Crystal record: Mg3Hf3Ir3InGa2 (Imm2)

This crystal was built from MgZrIrAl (F-43m) by replacing Zr by Hf, then replacing Al by In, then replacing 66.7% of the In by Ga in an ordered pattern.

The geometry is from HSE06 (420 eV cutoff) under symmetry constraints. Values from r2SCAN, the machine-learned potential PET-OMAD-S and PBEsol follow a separate relaxation.

Computing times, on virtual CPUs of a shared AMD EPYC server
Method | k-points | One run
HSE06 | 4×4×4 | 86 s on 4 CPUs
PBEsol | 6×6×6 | 1.8 min on 1 CPU
r2SCAN | 6×6×6 | 2.4 min on 1 CPU
PET-OMAD-S | n/a | under 1 s on 1 CPU
One run is the wall time to compute the 12-atom cell from scratch, at fixed geometry with those k-points, plus any analysis of its bands, orbitals and charges, which differs between methods. Semilocal runs correct the energies, forces and stresses of HSE06 for a coarse k-mesh, and a single run's time leaves them out.

Spin-orbit coupling is left out of the properties listed below, though the crystal holds Ir. The HSE06 k-mesh is coarse, which can put its gap about 0.05 eV off.

The crystal is orthorhombic (Imm2). Its primitive cell in extended XYZ format, in Å:
12
Lattice="0 3.2166 3.2166 6.4448 0 0 -3.2224 3.2152 -6.4318" pbc="T T T"
Mg 6.35 0 0
Mg 0.045 3.179 -3.179
Mg 3.268 3.253 -0.036
In 1.607 1.608 1.608
Ga 1.61 4.81 -1.594
Ga 4.833 1.621 -1.621
Hf 4.825 1.608 1.608
Hf -1.605 4.835 -1.618
Hf 1.617 1.597 -1.597
Ir 3.306 0 0
Ir 3.183 3.178 -3.178
Ir -0.039 3.254 -0.037

At 0 K, HSE06 finds no imaginary vibration at the zone centre. Its HSE06 energy of mixing from MgHfIrIn and MgHfIrGa in the F-43m structure is +4 meV/atom.

Property | HSE06 | r2SCAN | PET-OMAD-S | PBEsol
Band gap (eV) | 1.37 | 1.11 | n/a | 0.93
Formation energy (eV/atom) | −0.629 | −0.575 | −0.463 | −0.507
Volume per atom (Å³) | 16.67 | 16.68 | 16.59 | 16.47
Bulk modulus (GPa) | n/a | n/a | 144 | 152
Shear modulus (GPa) | n/a | n/a | 40 | 53
Debye temperature from elasticity (K) | n/a | n/a | 240 | 276

In HSE06 the gap is indirect.